Relaxed structures: LiScS2

Superlattices of LiScS2 and LiScSe2 were built with (0001) interfaces. Each has n planes of S and then n of Se, and n was varied. Each stands free: its atoms and lattice relaxed, so the two kinds of layer share one in-plane lattice. The two pure crystals are given unstrained, in the same structure.

LiScSeS (P-6m2), 3 + 3 superlattice, relaxed in PBEsol (GPAW):
{"group": "P-6m2", "cell": {"a": 4.434, "c": 15.457}, "sites": [["Li", "1f", "2/3", "1/3", 0.5], ["Li", "2i", "2/3", "1/3", 0.1759], ["S", "1d", "1/3", "2/3", 0.5], ["S", "2i", "2/3", "1/3", 0.3386], ["Sc", "1c", "1/3", "2/3", 0], ["Sc", "2h", "1/3", "2/3", 0.3397], ["Se", "1e", "2/3", "1/3", 0], ["Se", "2h", "1/3", "2/3", 0.1705]]}

LiScSeS (P3m1), 4 + 4 superlattice, relaxed in PBEsol (GPAW):
{"group": "P3m1", "cell": {"a": 4.458, "c": 20.49}, "sites": [["Li", "1a", 0, 0, 0.1], ["Li", "1a", 0, 0, 0.3601], ["Li", "1a", 0, 0, 0.6166], ["Li", "1a", 0, 0, 0.8573], ["S", "1a", 0, 0, 0.7361], ["S", "1a", 0, 0, 0.9782], ["S", "1c", "2/3", "1/3", 0.6142], ["S", "1c", "2/3", "1/3", 0.8568], ["Sc", "1c", "2/3", "1/3", 0.2348], ["Sc", "1c", "2/3", "1/3", 0.4928], ["Sc", "1c", "2/3", "1/3", 0.7359], ["Sc", "1c", "2/3", "1/3", 0.9781], ["Se", "1a", 0, 0, 0.2317], ["Se", "1a", 0, 0, 0.4894], ["Se", "1c", "2/3", "1/3", 0.1052], ["Se", "1c", "2/3", "1/3", 0.3626]]}
